FeNiO2 (P3m1)

The starting structure is that of NiO (Fm-3m), with 1/2 of the Ni replaced by Fe in one ordered arrangement.

Method
The geometry is from PBE (VASP, 520 eV cutoff) under symmetry constraints. Single-point runs followed with r2SCAN (VASP) and revPBE (GPAW). Values from the machine-learned potential SevenNet-0 follow a separate relaxation.

Computing times, on virtual CPUs of a shared server
Method | k-points | One run
PBE (VASP) | 13×13×2 | not given
revPBE (GPAW) | 13×13×2 | 6.8 min on 8 CPUs
r2SCAN (VASP) | 13×13×2 | not given
SevenNet-0 | n/a | under 1 s on 1 CPU
One run is the wall time to compute the 12-atom cell from scratch, at fixed geometry with those k-points, plus any analysis of its bands, orbitals and charges, which differs between methods.

The density of states is a broadened average over interpolated bands, and can be 20% or more from the value at the Fermi level itself. PBE often misses the gap of magnetic compounds like this one. The spins were started parallel, and another order may lie lower.

Structure
The crystal is trigonal (P3m1). Its primitive cell in fractional coordinates:
a, b, c = 3.01, 3.01, 14.741 Å; α, β, γ = 90°, 90°, 120°
O 0.6667 0.3333 0.0838
O 0 0 0.2499
O 0.3333 0.6667 0.4194
O 0.6667 0.3333 0.5845
O 0 0 0.7473
O 0.3333 0.6667 0.9137
Fe 0 0 0.9976
Fe 0.6667 0.3333 0.3367
Fe 0.6667 0.3333 0.8306
Ni 0.3333 0.6667 0.1675
Ni 0 0 0.5053
Ni 0.3333 0.6667 0.6637

Properties
Formation energy (eV/atom): PBE gives −0.674
Spin moment per atom (μB): PBE gives 1.33, r2SCAN gives 1.50, revPBE gives 1.50
Volume per atom (Å³): PBE gives 9.64, SevenNet-0 gives 10.13
Density of states within 0.4 eV of E_F (states/eV per atom): PBE gives 0.96, r2SCAN gives 0.48, revPBE gives 0.70

It has no band gap in PBE, and the states at the Fermi level are mainly Fe d and Ni d. In Quantum ESPRESSO, PBE gives a spin moment per atom of 1.17 μB and a density of states within 0.4 eV of E_F of 0.72 states/eV per atom.

Stability
At 0 K, SevenNet-0 finds it unstable, with imaginary vibration at the zone centre (down to 100i cm⁻¹).